Relaxed structures: Zr2S3Se

In a sheet of Zr2S3Se, one S atom in 18 (site 1 of 3) was replaced by P or Cl. All runs used one cell of 36 atoms, in which the atoms and the in-plane lattice relaxed.

A sheet of Zr2S3Se, relaxed in r2SCAN:
36
Lattice="12.888 0 0 -6.444 11.1644 0 0 0 16.0856" pbc="T T F"
S 3.767 0 6.536
S 10.211 0 6.536
S 0.528 1.861 6.524
S 6.972 1.861 6.524
S 3.767 3.721 6.536
S 10.211 3.721 6.536
S 0.528 5.582 6.524
S 6.972 5.582 6.524
S -2.677 7.443 6.536
S 3.767 7.443 6.536
S 0.528 9.304 6.524
S 6.972 9.304 6.524
Zr 5.92 0 7.931
Zr 12.364 0 7.931
Zr 2.672 1.861 7.946
Zr 9.116 1.861 7.946
Zr -0.524 3.721 7.931
Zr 5.92 3.721 7.931
Zr 2.672 5.582 7.946
Zr 9.116 5.582 7.946
Zr -0.524 7.443 7.931
Zr 5.92 7.443 7.931
Zr -3.772 9.304 7.946
Zr 2.672 9.304 7.946
S 1.613 0 9.365
S 8.057 0 9.365
S 1.613 3.721 9.365
S 8.057 3.721 9.365
S 1.613 7.443 9.365
S 8.057 7.443 9.365
Se 4.831 1.861 9.56
Se 11.275 1.861 9.56
Se -1.613 5.582 9.56
Se 4.831 5.582 9.56
Se -1.613 9.304 9.56
Se 4.831 9.304 9.56

P substituting for S (site 1 of 3) in a sheet of Zr2S3Se, 1 in 18, relaxed in r2SCAN:
36
Lattice="12.8568 0 0 -6.4284 11.1277 0 0 0 16.0856" pbc="T T F"
P 0.523 1.855 6.444
S 10.168 0.001 6.531
S 6.95 1.855 6.524
S 3.767 3.728 6.526
S 10.168 3.709 6.531
S 0.537 5.578 6.513
S 6.957 5.565 6.529
S -2.666 7.41 6.541
S 3.762 7.426 6.541
S 0.529 9.272 6.529
S 6.965 9.259 6.513
S -2.661 11.109 6.526
Zr 5.898 0.003 7.933
Zr 12.357 0.037 7.899
Zr 2.614 1.855 7.906
Zr 9.099 1.855 7.947
Zr -0.5 3.672 7.899
Zr 5.898 3.706 7.933
Zr 2.661 5.559 7.944
Zr -0.519 7.408 7.935
Zr 5.909 7.429 7.935
Zr -3.767 9.278 7.944
Zr 9.098 5.558 7.958
Zr 2.67 9.279 7.958
S 8.035 0.001 9.382
S 1.617 3.719 9.372
S 8.035 3.708 9.382
S 1.609 7.417 9.381
S 8.038 7.42 9.381
S -4.811 11.118 9.372
Se 4.815 1.855 9.572
Se 11.237 1.855 9.573
Se -1.606 5.564 9.578
Se 4.818 5.563 9.578
Se -1.61 9.274 9.578
Se 4.822 9.273 9.578

P substituting for S (site 1 of 3) in a sheet of Zr2S3Se, 1 in 18, relaxed in PBEsol:
36
Lattice="12.6287 0 0 -6.3144 10.9298 0 0 0 16.0856" pbc="T T F"
P 0.514 1.822 6.432
S 9.986 0.003 6.513
S 6.825 1.822 6.512
S 9.986 3.641 6.513
S 3.698 3.662 6.509
S 0.53 5.477 6.497
S 6.834 5.465 6.515
S -2.62 7.278 6.526
S 3.695 7.295 6.526
S 0.519 9.108 6.515
S 6.845 9.096 6.497
S -2.616 10.911 6.509
Zr 5.791 0.003 7.933
Zr 12.136 0.032 7.896
Zr 2.573 1.822 7.906
Zr 8.937 1.822 7.946
Zr -0.493 3.611 7.896
Zr 5.791 3.64 7.933
Zr 2.616 5.461 7.944
Zr -0.507 7.275 7.931
Zr 5.807 7.298 7.931
Zr -3.698 9.112 7.944
Zr 8.939 5.456 7.957
Zr 2.624 9.117 7.957
S 7.891 0.001 9.399
S 7.891 3.642 9.399
S 1.588 3.653 9.388
S 1.581 7.287 9.398
S 7.895 7.286 9.398
S -4.726 10.92 9.388
Se 4.722 1.822 9.59
Se 11.036 1.822 9.589
Se -1.576 5.46 9.594
Se 4.732 5.466 9.595
Se -1.582 9.107 9.595
Se 4.739 9.113 9.594

Cl substituting for S (site 1 of 3) in a sheet of Zr2S3Se, 1 in 18, relaxed in r2SCAN:
36
Lattice="12.8645 0 0 -6.4322 11.1296 0 0 0 16.0856" pbc="T T F"
S 3.749 0.034 6.543
Cl 0.527 1.855 6.508
S 6.992 1.855 6.485
S 3.749 3.676 6.543
S 10.23 3.712 6.55
S 0.509 5.535 6.52
S 6.968 5.564 6.456
S -2.683 7.437 6.509
S 3.749 7.402 6.509
S 0.536 9.276 6.456
S 6.941 9.305 6.52
S 3.798 11.127 6.55
Zr 5.937 3.72 7.896
Zr 2.656 5.557 7.942
Zr 9.076 5.584 7.911
Zr 5.903 7.388 7.897
Zr -0.529 7.451 7.897
Zr -3.776 9.282 7.942
Zr 2.644 9.255 7.911
Zr -0.496 11.119 7.896
Zr 2.789 1.855 8.05
Zr 9.102 1.855 7.954
Zr -0.584 3.815 8.046
Zr 5.848 11.024 8.046
S 1.602 0.014 9.375
S 1.602 3.696 9.375
S 8.035 3.72 9.356
S 1.602 7.425 9.353
S 8.034 7.414 9.353
S 1.603 11.12 9.356
Se 4.831 5.564 9.548
Se -1.601 9.276 9.548
Se 4.869 1.855 9.592
Se 11.262 1.855 9.585
Se -1.638 5.609 9.594
Se 4.794 9.23 9.594

Cl substituting for S (site 1 of 3) in a sheet of Zr2S3Se, 1 in 18, relaxed in PBEsol:
36
Lattice="12.6435 0 0 -6.3217 10.9361 0 0 0 16.0856" pbc="T T F"
S 6.85 5.467 6.441
S 0.528 9.114 6.441
S 3.682 0.034 6.528
S 10.056 0 6.536
Cl 0.519 1.823 6.506
S 6.877 1.823 6.469
S 3.682 3.612 6.528
S 10.056 3.646 6.536
S 0.5 5.436 6.508
S -2.639 7.311 6.493
S 3.683 7.27 6.493
S 6.822 9.145 6.508
Zr 5.836 3.652 7.89
Zr 2.612 5.46 7.944
Zr 8.921 5.488 7.91
Zr -0.521 7.32 7.893
Zr 5.801 7.261 7.893
Zr -3.709 9.122 7.944
Zr 2.599 9.094 7.91
Zr -0.486 10.929 7.89
Zr 2.733 1.823 8.046
Zr 8.95 1.823 7.956
Zr -0.57 3.744 8.042
Zr 5.752 10.838 8.042
S 1.576 0.013 9.395
S 1.576 3.632 9.395
S 7.896 3.658 9.371
S 1.573 7.298 9.368
S 7.895 7.284 9.368
S 1.574 10.924 9.371
Se 4.791 1.823 9.602
Se 11.064 1.823 9.606
Se -1.614 5.517 9.606
Se 4.748 5.467 9.563
Se -1.573 9.115 9.563
Se 4.708 9.065 9.606
